Orthorhombic RbLaZr2O6 from first principles

RbLaZr2O6 was derived from KLaZr2O6 (Cm; itself made from BaTiO3 by substitution) by replacing K by Rb.

Method
PBE: plane-wave DFT (VASP), gave the structure
HSE06@PBE: hybrid DFT (GPAW), at the PBE geometry
MACE-MPA-0: machine-learned potential, relaxed for itself

Computing times, on virtual CPUs of a shared server
Method | k-points | One run
PBE (VASP) | 6×6×3 | not given
HSE06@PBE (GPAW) | 4×4×2 | 4.2 min on 4 CPUs
MACE-MPA-0 | n/a | under 1 s on 1 CPU
One run is the wall time to compute the 10-atom cell from scratch, at fixed geometry with those k-points, plus any analysis of its bands, orbitals and charges, which differs between methods.

A machine-learned potential finds that this structure, once disturbed, distorts and gains at least 18 meV per atom.

Properties
Band gap (eV): PBE gives 3.19, HSE06@PBE gives 5.16
Formation energy (eV/atom): PBE gives −3.200, MACE-MPA-0 gives −3.286
Volume per atom (Å³): PBE gives 14.68, MACE-MPA-0 gives 14.92
Harmonic-mean hole mass (m_e): PBE gives 1.44

In PBE the gap is indirect; the valence edge is mainly O p; the conduction edge is mainly Zr d. mBJ in the program VASP has no result, as it failed a test of convergence.

Stability
At 0 K, MACE-MPA-0 finds it unstable, with imaginary vibration at the zone centre (down to 36i cm⁻¹).

Structure
The crystal is orthorhombic (Amm2). Its primitive cell in JSON:
{"lattice_angstrom": [[2.9727, -2.9434, 0.006], [2.9727, 2.9434, 0.006], [-0.0169, 0.0, 8.3881]], "species": ["O", "O", "O", "O", "O", "O", "Rb", "Zr", "Zr", "La"], "fractional": [[0.0099, 0.5224, 0.2148], [0.5224, 0.0099, 0.2148], [0.5072, 0.5072, 0.4971], [0.0099, 0.5224, 0.7794], [0.5224, 0.0099, 0.7794], [0.5333, 0.5333, 0.9971], [0.0024, 0.0024, 0.4971], [0.499, 0.499, 0.2489], [0.499, 0.499, 0.7453], [0.9523, 0.9523, 0.9971]]}